Relaxed structures: GeSi7C8

The amount of Ga in GeSi7C8 was varied, by putting it in place of one Si atom (site 6 of 7) in cells of 48 and 16 atoms. In each cell the atoms and the lattice relaxed.

Ga substituting for Si (site 6 of 7) in GeSi7C8 (P3m1), 4.76% Ga, spin-polarized, relaxed in PBE (GPAW) (doubtful):
{"group": "P31m", "cell": {"a": 5.416, "c": 20.533}, "sites": [["C", "1a", 0, 0, 0.002], ["C", "1a", 0, 0, 0.2502], ["C", "1a", 0, 0, 0.497], ["C", "1a", 0, 0, 0.7485], ["C", "2b", "1/3", "2/3", 0.0042], ["C", "2b", "1/3", "2/3", 0.2501], ["C", "2b", "1/3", "2/3", 0.4965], ["C", "2b", "1/3", "2/3", 0.7546], ["C", "3c", 0, 0.3332, 0.373], ["C", "3c", 0, 0.3555, 0.8803], ["C", "3c", 0, 0.6645, 0.6191], ["C", "3c", 0, 0.6672, 0.1265], ["Ga", "1a", 0, 0, 0.8469], ["Ge", "3c", 0, 0.6653, 0.7174], ["Si", "1a", 0, 0, 0.0953], ["Si", "1a", 0, 0, 0.3427], ["Si", "1a", 0, 0, 0.59], ["Si", "2b", "1/3", "2/3", 0.0963], ["Si", "2b", "1/3", "2/3", 0.3427], ["Si", "2b", "1/3", "2/3", 0.5892], ["Si", "2b", "1/3", "2/3", 0.8477], ["Si", "3c", 0, 0.3331, 0.466], ["Si", "3c", 0, 0.3369, 0.9719], ["Si", "3c", 0, 0.667, 0.2193]]}

Ga substituting for Si (site 6 of 7) in GeSi7C8 (P3m1), 14.3% Ga, spin-polarized, relaxed in PBE (GPAW) (doubtful):
16
Lattice="0 2.7108 1.5651 0 -2.7108 1.5651 20.8637 0 0" pbc="T T T"
C 0.183 0 0
Si 2.084 0 0
C 5.247 0 0
Si 7.148 0 0
C 10.31 0 0
Si 12.214 0 0
C 15.567 0 0
Ga 17.598 0 0
C 2.708 -0.904 1.565
Si 4.616 -0.904 1.565
C 12.826 -0.904 1.565
Ge 14.845 -0.904 1.565
C 7.771 0.904 1.565
Si 9.68 0.904 1.565
C 18.537 0.904 1.565
Si 20.401 0.904 1.565
